Relaxed structures: GaAl3AsSb3

A uniaxial stress strained GaAl3AsSb3 along [0001]. Positive strain is tensile. Indices refer to the conventional cell of the ordered crystal (P3m1). The atoms and the rest of the lattice relaxed, so that the only stress is the imposed one.

GaAl3AsSb3 (P3m1), relaxed in PBEsol+D3(BJ) (our DFT code):
{"group": "P3m1", "cell": {"a": 4.213, "c": 13.895}, "sites": [["Al", "1a", 0, 0, 0.2542], ["Al", "1c", "2/3", "1/3", 0.5123], ["Al", "1c", "2/3", "1/3", 0.9964], ["As", "1c", "2/3", "1/3", 0.6887], ["Ga", "1a", 0, 0, 0.7397], ["Sb", "1a", 0, 0, 0.4437], ["Sb", "1a", 0, 0, 0.929], ["Sb", "1c", "2/3", "1/3", 0.1862]]}

GaAl3AsSb3 (P3m1), relaxed in r2SCAN+SOC (our DFT code):
{"group": "P3m1", "cell": {"a": 4.272, "c": 14.076}, "sites": [["Al", "1a", 0, 0, 0.254], ["Al", "1c", "2/3", "1/3", 0.5117], ["Al", "1c", "2/3", "1/3", 0.9965], ["As", "1c", "2/3", "1/3", 0.6875], ["Ga", "1a", 0, 0, 0.7404], ["Sb", "1a", 0, 0, 0.4437], ["Sb", "1a", 0, 0, 0.9299], ["Sb", "1c", "2/3", "1/3", 0.1866]]}

GaAl3AsSb3 (P3m1), relaxed in HSE06 (our DFT code):
{"group": "P3m1", "cell": {"a": 4.268, "c": 14.066}, "sites": [["Al", "1a", 0, 0, 0.2536], ["Al", "1c", "2/3", "1/3", 0.5106], ["Al", "1c", "2/3", "1/3", 0.997], ["As", "1c", "2/3", "1/3", 0.687], ["Ga", "1a", 0, 0, 0.7411], ["Sb", "1a", 0, 0, 0.4434], ["Sb", "1a", 0, 0, 0.9306], ["Sb", "1c", "2/3", "1/3", 0.1869]]}

GaAl3AsSb3 (P3m1), relaxed in revM06 (VASP):
{"group": "P3m1", "cell": {"a": 4.236, "c": 14.02}, "sites": [["Al", "1a", 0, 0, 0.2541], ["Al", "1c", "2/3", "1/3", 0.5112], ["Al", "1c", "2/3", "1/3", 0.9973], ["As", "1c", "2/3", "1/3", 0.6867], ["Ga", "1a", 0, 0, 0.7407], ["Sb", "1a", 0, 0, 0.4433], ["Sb", "1a", 0, 0, 0.9303], ["Sb", "1c", "2/3", "1/3", 0.1867]]}

GaAl3AsSb3 (P3m1), relaxed in optB88-vdW (SIESTA):
{"group": "P3m1", "cell": {"a": 4.34, "c": 14.29}, "sites": [["Al", "1a", 0, 0, 0.2539], ["Al", "1c", "2/3", "1/3", 0.5106], ["Al", "1c", "2/3", "1/3", 0.997], ["As", "1c", "2/3", "1/3", 0.6868], ["Ga", "1a", 0, 0, 0.7409], ["Sb", "1a", 0, 0, 0.4433], ["Sb", "1a", 0, 0, 0.9309], ["Sb", "1c", "2/3", "1/3", 0.1869]]}

GaAl3AsSb3 (P3m1), -1.2% uniaxial strain along [0001], relaxed in r2SCAN (our DFT code):
{"group": "P3m1", "cell": {"a": 4.282, "c": 13.908}, "sites": [["Al", "1a", 0, 0, 0.2534], ["Al", "1c", "2/3", "1/3", 0.5111], ["Al", "1c", "2/3", "1/3", 0.9959], ["As", "1c", "2/3", "1/3", 0.6881], ["Ga", "1a", 0, 0, 0.74], ["Sb", "1a", 0, 0, 0.4442], ["Sb", "1a", 0, 0, 0.9304], ["Sb", "1c", "2/3", "1/3", 0.1871]]}

GaAl3AsSb3 (P3m1), -1.2% uniaxial strain along [0001], relaxed in PBEsol (VASP):
{"group": "P3m1", "cell": {"a": 4.277, "c": 13.881}, "sites": [["Al", "1a", 0, 0, 0.2535], ["Al", "1c", "2/3", "1/3", 0.5118], ["Al", "1c", "2/3", "1/3", 0.9956], ["As", "1c", "2/3", "1/3", 0.6891], ["Ga", "1a", 0, 0, 0.7392], ["Sb", "1a", 0, 0, 0.4444], ["Sb", "1a", 0, 0, 0.9298], ["Sb", "1c", "2/3", "1/3", 0.1868]]}

GaAl3AsSb3 (P3m1), -1.2% uniaxial strain along [0001], relaxed in PBEsol+D3(BJ) (our DFT code):
{"group": "P3m1", "cell": {"a": 4.224, "c": 13.729}, "sites": [["Al", "1a", 0, 0, 0.2536], ["Al", "1c", "2/3", "1/3", 0.5118], ["Al", "1c", "2/3", "1/3", 0.9957], ["As", "1c", "2/3", "1/3", 0.6894], ["Ga", "1a", 0, 0, 0.739], ["Sb", "1a", 0, 0, 0.4442], ["Sb", "1a", 0, 0, 0.9296], ["Sb", "1c", "2/3", "1/3", 0.1867]]}

GaAl3AsSb3 (P3m1), -1.2% uniaxial strain along [0001], relaxed in r2SCAN+SOC (our DFT code):
{"group": "P3m1", "cell": {"a": 4.282, "c": 13.907}, "sites": [["Al", "1a", 0, 0, 0.2534], ["Al", "1c", "2/3", "1/3", 0.5112], ["Al", "1c", "2/3", "1/3", 0.9959], ["As", "1c", "2/3", "1/3", 0.6881], ["Ga", "1a", 0, 0, 0.7399], ["Sb", "1a", 0, 0, 0.4441], ["Sb", "1a", 0, 0, 0.9304], ["Sb", "1c", "2/3", "1/3", 0.1871]]}

GaAl3AsSb3 (P3m1), -1.2% uniaxial strain along [0001], relaxed in HSE06 (our DFT code):
{"group": "P3m1", "cell": {"a": 4.278, "c": 13.896}, "sites": [["Al", "1a", 0, 0, 0.2531], ["Al", "1c", "2/3", "1/3", 0.5101], ["Al", "1c", "2/3", "1/3", 0.9964], ["As", "1c", "2/3", "1/3", 0.6875], ["Ga", "1a", 0, 0, 0.7407], ["Sb", "1a", 0, 0, 0.4439], ["Sb", "1a", 0, 0, 0.9312], ["Sb", "1c", "2/3", "1/3", 0.1874]]}

GaAl3AsSb3 (P3m1), -1.2% uniaxial strain along [0001], relaxed in revM06 (VASP):
{"group": "P3m1", "cell": {"a": 4.25, "c": 13.806}, "sites": [["Al", "1a", 0, 0, 0.2533], ["Al", "1c", "2/3", "1/3", 0.5104], ["Al", "1c", "2/3", "1/3", 0.9966], ["As", "1c", "2/3", "1/3", 0.6873], ["Ga", "1a", 0, 0, 0.7403], ["Sb", "1a", 0, 0, 0.4439], ["Sb", "1a", 0, 0, 0.9311], ["Sb", "1c", "2/3", "1/3", 0.1873]]}

GaAl3AsSb3 (P3m1), -1.2% uniaxial strain along [0001], relaxed in optB88-vdW (SIESTA):
{"group": "P3m1", "cell": {"a": 4.349, "c": 14.118}, "sites": [["Al", "1a", 0, 0, 0.2533], ["Al", "1c", "2/3", "1/3", 0.5101], ["Al", "1c", "2/3", "1/3", 0.9964], ["As", "1c", "2/3", "1/3", 0.6874], ["Ga", "1a", 0, 0, 0.7404], ["Sb", "1a", 0, 0, 0.4439], ["Sb", "1a", 0, 0, 0.9313], ["Sb", "1c", "2/3", "1/3", 0.1873]]}

GaAl3AsSb3 (P3m1), +1.2% uniaxial strain along [0001], relaxed in r2SCAN (our DFT code):
{"group": "P3m1", "cell": {"a": 4.263, "c": 14.246}, "sites": [["Al", "1a", 0, 0, 0.2545], ["Al", "1c", "2/3", "1/3", 0.5121], ["Al", "1c", "2/3", "1/3", 0.997], ["As", "1c", "2/3", "1/3", 0.687], ["Ga", "1a", 0, 0, 0.7408], ["Sb", "1a", 0, 0, 0.4433], ["Sb", "1a", 0, 0, 0.9294], ["Sb", "1c", "2/3", "1/3", 0.1862]]}

GaAl3AsSb3 (P3m1), +1.2% uniaxial strain along [0001], relaxed in PBEsol (VASP):
{"group": "P3m1", "cell": {"a": 4.256, "c": 14.218}, "sites": [["Al", "1a", 0, 0, 0.2547], ["Al", "1c", "2/3", "1/3", 0.5128], ["Al", "1c", "2/3", "1/3", 0.9967], ["As", "1c", "2/3", "1/3", 0.688], ["Ga", "1a", 0, 0, 0.7401], ["Sb", "1a", 0, 0, 0.4434], ["Sb", "1a", 0, 0, 0.9286], ["Sb", "1c", "2/3", "1/3", 0.1859]]}

GaAl3AsSb3 (P3m1), +1.2% uniaxial strain along [0001], relaxed in PBEsol+D3(BJ) (our DFT code):
{"group": "P3m1", "cell": {"a": 4.202, "c": 14.062}, "sites": [["Al", "1a", 0, 0, 0.2548], ["Al", "1c", "2/3", "1/3", 0.5128], ["Al", "1c", "2/3", "1/3", 0.997], ["As", "1c", "2/3", "1/3", 0.6881], ["Ga", "1a", 0, 0, 0.7403], ["Sb", "1a", 0, 0, 0.4432], ["Sb", "1a", 0, 0, 0.9285], ["Sb", "1c", "2/3", "1/3", 0.1857]]}

GaAl3AsSb3 (P3m1), +1.2% uniaxial strain along [0001], relaxed in r2SCAN+SOC (our DFT code):
{"group": "P3m1", "cell": {"a": 4.262, "c": 14.245}, "sites": [["Al", "1a", 0, 0, 0.2545], ["Al", "1c", "2/3", "1/3", 0.5121], ["Al", "1c", "2/3", "1/3", 0.997], ["As", "1c", "2/3", "1/3", 0.687], ["Ga", "1a", 0, 0, 0.7407], ["Sb", "1a", 0, 0, 0.4433], ["Sb", "1a", 0, 0, 0.9294], ["Sb", "1c", "2/3", "1/3", 0.1862]]}

GaAl3AsSb3 (P3m1), +1.2% uniaxial strain along [0001], relaxed in HSE06 (our DFT code):
{"group": "P3m1", "cell": {"a": 4.258, "c": 14.233}, "sites": [["Al", "1a", 0, 0, 0.2542], ["Al", "1c", "2/3", "1/3", 0.5111], ["Al", "1c", "2/3", "1/3", 0.9974], ["As", "1c", "2/3", "1/3", 0.6865], ["Ga", "1a", 0, 0, 0.7415], ["Sb", "1a", 0, 0, 0.443], ["Sb", "1a", 0, 0, 0.9301], ["Sb", "1c", "2/3", "1/3", 0.1864]]}

GaAl3AsSb3 (P3m1), +1.2% uniaxial strain along [0001], relaxed in revM06 (VASP):
{"group": "P3m1", "cell": {"a": 4.228, "c": 14.141}, "sites": [["Al", "1a", 0, 0, 0.2545], ["Al", "1c", "2/3", "1/3", 0.5115], ["Al", "1c", "2/3", "1/3", 0.9976], ["As", "1c", "2/3", "1/3", 0.6863], ["Ga", "1a", 0, 0, 0.741], ["Sb", "1a", 0, 0, 0.443], ["Sb", "1a", 0, 0, 0.9299], ["Sb", "1c", "2/3", "1/3", 0.1863]]}

GaAl3AsSb3 (P3m1), +1.2% uniaxial strain along [0001], relaxed in optB88-vdW (SIESTA):
{"group": "P3m1", "cell": {"a": 4.331, "c": 14.461}, "sites": [["Al", "1a", 0, 0, 0.2544], ["Al", "1c", "2/3", "1/3", 0.511], ["Al", "1c", "2/3", "1/3", 0.9975], ["As", "1c", "2/3", "1/3", 0.6862], ["Ga", "1a", 0, 0, 0.7412], ["Sb", "1a", 0, 0, 0.4429], ["Sb", "1a", 0, 0, 0.9304], ["Sb", "1c", "2/3", "1/3", 0.1865]]}

GaAl3AsSb3 (P3m1), +2.4% uniaxial strain along [0001], relaxed in r2SCAN (our DFT code):
{"group": "P3m1", "cell": {"a": 4.254, "c": 14.415}, "sites": [["Al", "1a", 0, 0, 0.2549], ["Al", "1c", "2/3", "1/3", 0.5125], ["Al", "1c", "2/3", "1/3", 0.9974], ["As", "1c", "2/3", "1/3", 0.6865], ["Ga", "1a", 0, 0, 0.7411], ["Sb", "1a", 0, 0, 0.443], ["Sb", "1a", 0, 0, 0.929], ["Sb", "1c", "2/3", "1/3", 0.1858]]}

GaAl3AsSb3 (P3m1), +2.4% uniaxial strain along [0001], relaxed in PBEsol (VASP):
{"group": "P3m1", "cell": {"a": 4.246, "c": 14.387}, "sites": [["Al", "1a", 0, 0, 0.2552], ["Al", "1c", "2/3", "1/3", 0.5132], ["Al", "1c", "2/3", "1/3", 0.9972], ["As", "1c", "2/3", "1/3", 0.6874], ["Ga", "1a", 0, 0, 0.7405], ["Sb", "1a", 0, 0, 0.443], ["Sb", "1a", 0, 0, 0.9282], ["Sb", "1c", "2/3", "1/3", 0.1855]]}

GaAl3AsSb3 (P3m1), +2.4% uniaxial strain along [0001], relaxed in PBEsol+D3(BJ) (our DFT code):
{"group": "P3m1", "cell": {"a": 4.192, "c": 14.229}, "sites": [["Al", "1a", 0, 0, 0.2553], ["Al", "1c", "2/3", "1/3", 0.5132], ["Al", "1c", "2/3", "1/3", 0.9975], ["As", "1c", "2/3", "1/3", 0.6875], ["Ga", "1a", 0, 0, 0.7407], ["Sb", "1a", 0, 0, 0.4427], ["Sb", "1a", 0, 0, 0.928], ["Sb", "1c", "2/3", "1/3", 0.1852]]}

GaAl3AsSb3 (P3m1), +2.4% uniaxial strain along [0001], relaxed in r2SCAN+SOC (our DFT code):
{"group": "P3m1", "cell": {"a": 4.254, "c": 14.414}, "sites": [["Al", "1a", 0, 0, 0.255], ["Al", "1c", "2/3", "1/3", 0.5125], ["Al", "1c", "2/3", "1/3", 0.9974], ["As", "1c", "2/3", "1/3", 0.6866], ["Ga", "1a", 0, 0, 0.7411], ["Sb", "1a", 0, 0, 0.443], ["Sb", "1a", 0, 0, 0.929], ["Sb", "1c", "2/3", "1/3", 0.1858]]}

GaAl3AsSb3 (P3m1), +2.4% uniaxial strain along [0001], relaxed in HSE06 (our DFT code):
{"group": "P3m1", "cell": {"a": 4.249, "c": 14.402}, "sites": [["Al", "1a", 0, 0, 0.2546], ["Al", "1c", "2/3", "1/3", 0.5115], ["Al", "1c", "2/3", "1/3", 0.9979], ["As", "1c", "2/3", "1/3", 0.686], ["Ga", "1a", 0, 0, 0.7418], ["Sb", "1a", 0, 0, 0.4427], ["Sb", "1a", 0, 0, 0.9296], ["Sb", "1c", "2/3", "1/3", 0.1861]]}

GaAl3AsSb3 (P3m1), +2.4% uniaxial strain along [0001], relaxed in revM06 (VASP):
{"group": "P3m1", "cell": {"a": 4.221, "c": 14.309}, "sites": [["Al", "1a", 0, 0, 0.2549], ["Al", "1c", "2/3", "1/3", 0.5119], ["Al", "1c", "2/3", "1/3", 0.9981], ["As", "1c", "2/3", "1/3", 0.6858], ["Ga", "1a", 0, 0, 0.7414], ["Sb", "1a", 0, 0, 0.4426], ["Sb", "1a", 0, 0, 0.9295], ["Sb", "1c", "2/3", "1/3", 0.186]]}

GaAl3AsSb3 (P3m1), +2.4% uniaxial strain along [0001], relaxed in optB88-vdW (SIESTA):
{"group": "P3m1", "cell": {"a": 4.322, "c": 14.633}, "sites": [["Al", "1a", 0, 0, 0.2549], ["Al", "1c", "2/3", "1/3", 0.5114], ["Al", "1c", "2/3", "1/3", 0.998], ["As", "1c", "2/3", "1/3", 0.6857], ["Ga", "1a", 0, 0, 0.7415], ["Sb", "1a", 0, 0, 0.4426], ["Sb", "1a", 0, 0, 0.93], ["Sb", "1c", "2/3", "1/3", 0.1862]]}

GaAl3AsSb3 (P3m1), +2.4% uniaxial strain along [0001], other dimensions held, relaxed in r2SCAN (our DFT code):
{"group": "P3m1", "cell": {"a": 4.272, "c": 14.415}, "sites": [["Al", "1a", 0, 0, 0.2548], ["Al", "1c", "2/3", "1/3", 0.5123], ["Al", "1c", "2/3", "1/3", 0.9972], ["As", "1c", "2/3", "1/3", 0.6866], ["Ga", "1a", 0, 0, 0.741], ["Sb", "1a", 0, 0, 0.4431], ["Sb", "1a", 0, 0, 0.9292], ["Sb", "1c", "2/3", "1/3", 0.186]]}

GaAl3AsSb3 (P3m1), +2.4% uniaxial strain along [0001], other dimensions held, relaxed in PBEsol (VASP):
{"group": "P3m1", "cell": {"a": 4.266, "c": 14.387}, "sites": [["Al", "1a", 0, 0, 0.255], ["Al", "1c", "2/3", "1/3", 0.5129], ["Al", "1c", "2/3", "1/3", 0.997], ["As", "1c", "2/3", "1/3", 0.6875], ["Ga", "1a", 0, 0, 0.7404], ["Sb", "1a", 0, 0, 0.4432], ["Sb", "1a", 0, 0, 0.9285], ["Sb", "1c", "2/3", "1/3", 0.1857]]}

GaAl3AsSb3 (P3m1), +2.4% uniaxial strain along [0001], other dimensions held, relaxed in PBEsol+D3(BJ) (our DFT code):
{"group": "P3m1", "cell": {"a": 4.213, "c": 14.229}, "sites": [["Al", "1a", 0, 0, 0.2551], ["Al", "1c", "2/3", "1/3", 0.5129], ["Al", "1c", "2/3", "1/3", 0.9973], ["As", "1c", "2/3", "1/3", 0.6876], ["Ga", "1a", 0, 0, 0.7406], ["Sb", "1a", 0, 0, 0.4429], ["Sb", "1a", 0, 0, 0.9283], ["Sb", "1c", "2/3", "1/3", 0.1855]]}

GaAl3AsSb3 (P3m1), +2.4% uniaxial strain along [0001], other dimensions held, relaxed in r2SCAN+SOC (our DFT code):
{"group": "P3m1", "cell": {"a": 4.272, "c": 14.414}, "sites": [["Al", "1a", 0, 0, 0.2548], ["Al", "1c", "2/3", "1/3", 0.5123], ["Al", "1c", "2/3", "1/3", 0.9972], ["As", "1c", "2/3", "1/3", 0.6866], ["Ga", "1a", 0, 0, 0.741], ["Sb", "1a", 0, 0, 0.4431], ["Sb", "1a", 0, 0, 0.9292], ["Sb", "1c", "2/3", "1/3", 0.186]]}

GaAl3AsSb3 (P3m1), +2.4% uniaxial strain along [0001], other dimensions held, relaxed in HSE06 (our DFT code):
{"group": "P3m1", "cell": {"a": 4.268, "c": 14.402}, "sites": [["Al", "1a", 0, 0, 0.2544], ["Al", "1c", "2/3", "1/3", 0.5111], ["Al", "1c", "2/3", "1/3", 0.9978], ["As", "1c", "2/3", "1/3", 0.686], ["Ga", "1a", 0, 0, 0.7418], ["Sb", "1a", 0, 0, 0.4428], ["Sb", "1a", 0, 0, 0.93], ["Sb", "1c", "2/3", "1/3", 0.1863]]}

GaAl3AsSb3 (P3m1), +2.4% uniaxial strain along [0001], other dimensions held, relaxed in revM06 (VASP):
{"group": "P3m1", "cell": {"a": 4.241, "c": 14.309}, "sites": [["Al", "1a", 0, 0, 0.2546], ["Al", "1c", "2/3", "1/3", 0.5116], ["Al", "1c", "2/3", "1/3", 0.9979], ["As", "1c", "2/3", "1/3", 0.6858], ["Ga", "1a", 0, 0, 0.7414], ["Sb", "1a", 0, 0, 0.4428], ["Sb", "1a", 0, 0, 0.9298], ["Sb", "1c", "2/3", "1/3", 0.1862]]}

GaAl3AsSb3 (P3m1), +2.4% uniaxial strain along [0001], other dimensions held, relaxed in optB88-vdW (SIESTA):
{"group": "P3m1", "cell": {"a": 4.34, "c": 14.633}, "sites": [["Al", "1a", 0, 0, 0.2547], ["Al", "1c", "2/3", "1/3", 0.5112], ["Al", "1c", "2/3", "1/3", 0.9978], ["As", "1c", "2/3", "1/3", 0.6857], ["Ga", "1a", 0, 0, 0.7414], ["Sb", "1a", 0, 0, 0.4427], ["Sb", "1a", 0, 0, 0.9303], ["Sb", "1c", "2/3", "1/3", 0.1863]]}
